Relaxed structures: MgHgZn2S4

The Zn and Hg atoms of MgHgZn2S4 were arranged in different patterns on the sites that they share. All patterns used one cell of 16 atoms with 6 of these sites, and the atoms and the lattice relaxed.

MgHgZn2S4 (P3m1), P3m1 order with 20% unlike pairs, relaxed in r2SCAN (VASP):
{"group": "P3m1", "cell": {"a": 3.931, "c": 13.052}, "sites": [["Hg", "1a", 0, 0, 0.4882], ["Mg", "1b", "1/3", "2/3", 0.7614], ["S", "1a", 0, 0, 0.2949], ["S", "1a", 0, 0, 0.8263], ["S", "1b", "1/3", "2/3", 0.5748], ["S", "1c", "2/3", "1/3", 0.0606], ["Zn", "1a", 0, 0, 0.0046], ["Zn", "1c", "2/3", "1/3", 0.2394]]}

MgHgZn2S4 (P3m1), P3m1 order with 20% unlike pairs, relaxed in PBE (Quantum ESPRESSO):
{"group": "P3m1", "cell": {"a": 3.973, "c": 13.141}, "sites": [["Hg", "1c", "2/3", "1/3", 0.4893], ["Mg", "1a", 0, 0, 0.7613], ["S", "1a", 0, 0, 0.5744], ["S", "1b", "1/3", "2/3", 0.0603], ["S", "1c", "2/3", "1/3", 0.2954], ["S", "1c", "2/3", "1/3", 0.8254], ["Zn", "1b", "1/3", "2/3", 0.2398], ["Zn", "1c", "2/3", "1/3", 0.0042]]}

MgHgZn2S4 (P3m1), P3m1 order with 40% unlike pairs, relaxed in r2SCAN (VASP):
{"group": "P3m1", "cell": {"a": 3.937, "c": 13.013}, "sites": [["Hg", "1c", "2/3", "1/3", 0.7563], ["Mg", "1b", "1/3", "2/3", 0.2496], ["S", "1a", 0, 0, 0.1848], ["S", "1a", 0, 0, 0.6717], ["S", "1b", "1/3", "2/3", 0.4377], ["S", "1c", "2/3", "1/3", 0.9507], ["Zn", "1a", 0, 0, 0.0054], ["Zn", "1a", 0, 0, 0.4938]]}

MgHgZn2S4 (P3m1), P3m1 order with 40% unlike pairs, relaxed in PBE (Quantum ESPRESSO):
{"group": "P3m1", "cell": {"a": 3.979, "c": 13.103}, "sites": [["Hg", "1b", "1/3", "2/3", 0.2445], ["Mg", "1a", 0, 0, 0.7505], ["S", "1a", 0, 0, 0.5623], ["S", "1b", "1/3", "2/3", 0.0494], ["S", "1c", "2/3", "1/3", 0.328], ["S", "1c", "2/3", "1/3", 0.8144], ["Zn", "1c", "2/3", "1/3", 0.5068], ["Zn", "1c", "2/3", "1/3", 0.9942]]}

MgHgZn2S4 (P3m1), P3m1 order with 30% unlike pairs, relaxed in r2SCAN (VASP):
{"group": "P3m1", "cell": {"a": 3.939, "c": 26.011}, "sites": [["Hg", "1a", 0, 0, 0.0016], ["Hg", "1c", "2/3", "1/3", 0.6193], ["Mg", "1b", "1/3", "2/3", 0.3726], ["Mg", "1b", "1/3", "2/3", 0.8727], ["S", "1a", 0, 0, 0.1608], ["S", "1a", 0, 0, 0.4049], ["S", "1a", 0, 0, 0.6615], ["S", "1a", 0, 0, 0.9044], ["S", "1b", "1/3", "2/3", 0.2785], ["S", "1b", "1/3", "2/3", 0.7785], ["S", "1c", "2/3", "1/3", 0.044], ["S", "1c", "2/3", "1/3", 0.5219], ["Zn", "1a", 0, 0, 0.2504], ["Zn", "1a", 0, 0, 0.4946], ["Zn", "1a", 0, 0, 0.7506], ["Zn", "1c", "2/3", "1/3", 0.1336]]}

MgHgZn2S4 (P3m1), P3m1 order with 30% unlike pairs, relaxed in PBE (Quantum ESPRESSO):
{"group": "P3m1", "cell": {"a": 3.979, "c": 26.198}, "sites": [["Hg", "1a", 0, 0, 0.0016], ["Hg", "1c", "2/3", "1/3", 0.6199], ["Mg", "1b", "1/3", "2/3", 0.3727], ["Mg", "1b", "1/3", "2/3", 0.873], ["S", "1a", 0, 0, 0.1605], ["S", "1a", 0, 0, 0.4046], ["S", "1a", 0, 0, 0.6616], ["S", "1a", 0, 0, 0.9043], ["S", "1b", "1/3", "2/3", 0.2785], ["S", "1b", "1/3", "2/3", 0.7788], ["S", "1c", "2/3", "1/3", 0.0433], ["S", "1c", "2/3", "1/3", 0.5222], ["Zn", "1a", 0, 0, 0.2503], ["Zn", "1a", 0, 0, 0.4946], ["Zn", "1a", 0, 0, 0.751], ["Zn", "1c", "2/3", "1/3", 0.133]]}

MgHgZn2S4 (P3m1), P3m1 order with 10% unlike pairs, relaxed in r2SCAN (VASP):
{"group": "P3m1", "cell": {"a": 3.932, "c": 26.096}, "sites": [["Hg", "1a", 0, 0, 0.7525], ["Hg", "1c", "2/3", "1/3", 0.6133], ["Mg", "1b", "1/3", "2/3", 0.367], ["Mg", "1b", "1/3", "2/3", 0.8889], ["S", "1a", 0, 0, 0.1559], ["S", "1a", 0, 0, 0.3994], ["S", "1a", 0, 0, 0.6563], ["S", "1a", 0, 0, 0.9212], ["S", "1b", "1/3", "2/3", 0.2734], ["S", "1b", "1/3", "2/3", 0.7955], ["S", "1c", "2/3", "1/3", 0.0384], ["S", "1c", "2/3", "1/3", 0.5163], ["Zn", "1a", 0, 0, 0.0104], ["Zn", "1a", 0, 0, 0.2451], ["Zn", "1a", 0, 0, 0.4887], ["Zn", "1c", "2/3", "1/3", 0.1279]]}

MgHgZn2S4 (P3m1), P3m1 order with 10% unlike pairs, relaxed in PBE (Quantum ESPRESSO):
{"group": "P3m1", "cell": {"a": 3.973, "c": 26.272}, "sites": [["Hg", "1a", 0, 0, 0.7528], ["Hg", "1c", "2/3", "1/3", 0.6138], ["Mg", "1b", "1/3", "2/3", 0.3672], ["Mg", "1b", "1/3", "2/3", 0.8887], ["S", "1a", 0, 0, 0.1558], ["S", "1a", 0, 0, 0.3993], ["S", "1a", 0, 0, 0.6563], ["S", "1a", 0, 0, 0.9207], ["S", "1b", "1/3", "2/3", 0.2735], ["S", "1b", "1/3", "2/3", 0.7951], ["S", "1c", "2/3", "1/3", 0.0381], ["S", "1c", "2/3", "1/3", 0.5166], ["Zn", "1a", 0, 0, 0.0102], ["Zn", "1a", 0, 0, 0.2452], ["Zn", "1a", 0, 0, 0.4889], ["Zn", "1c", "2/3", "1/3", 0.1279]]}
